Cu2Si (P-62m)

Cu2Si was modelled from Pd2Si (P-62m) by replacing Pd by Cu.

Structure relaxed by r2SCAN in our DFT code. Relaxed separately: the hybrid HSE06 (our DFT code) and PBEsol (our DFT code).

Computing times, on virtual CPUs of a shared AMD EPYC server
Method | k-points | One run
r2SCAN (our DFT code) | 6×6×10 | 60 s on 1 CPU
PBEsol (our DFT code) | 6×6×10 | 36 s on 1 CPU
SCAN+rVV10 (VASP) | 6×6×10 | not given
r2SCAN+rVV10 (our DFT code) | 6×6×10 | 48 s on 1 CPU
HSE06 (our DFT code) | 6×6×10 | 1.8 min on 8 CPUs
One run is the wall time to compute the 9-atom cell from scratch, at fixed geometry with those k-points, plus any analysis of its bands, orbitals and charges, which differs between methods.

The cell's proportions changed by 39% as it relaxed. The resistivity is only the part that phonons cause in a perfect, ordered crystal, by the Boltzmann equation with harmonic phonons and no thermal expansion. In tests, half of 74 compounds measured 1.1 to 2 times r2SCAN's value, or 1.2 to 2.1 times PBEsol's, in part from their defects. A quarter measured more, carbides often several times as much, and a few about a third less than was computed. The mean over directions is the inverse of the mean conductivity, and is near a polycrystal's value. HSE06 tends to make a metal's bands too wide and its moments too large, so a GGA is often nearer to measurement. The density of states is a broadened average over interpolated bands, and can be 20% or more from the value at the Fermi level itself.

The crystal is hexagonal, P-62m (No. 189), with a = 6.890 Å, c = 2.636 Å. Its sites are Si 1a (0, 0, 0), 2d (1/3, 2/3, 1/2); Cu 3f (0, 0.6304, 0), 3g (0, 0.2984, 1/2).

At 0 K, r2SCAN finds no imaginary vibration in a supercell of 180 atoms. In r2SCAN it is unstable against its elements.

Property | Method and value
Formation energy (eV/atom) | r2SCAN gives 0.027, HSE06 gives 0.012, PBEsol gives −0.047
Volume per atom (Å³) | r2SCAN gives 12.04, HSE06 gives 12.40, PBEsol gives 11.95
Resistivity from phonons at 300 K (mean over directions), in μΩ cm | r2SCAN gives 16.2, PBEsol gives 15.5
Bulk modulus (GPa) | PBEsol gives 155
Density of states at E_F (states/eV per atom) | r2SCAN gives 0.21, HSE06 gives 0.17, PBEsol gives 0.21
Shear modulus (GPa) | PBEsol gives 36

It has no band gap in r2SCAN, and the states at the Fermi level are mainly Si p and Cu d. It has none in HSE06 either.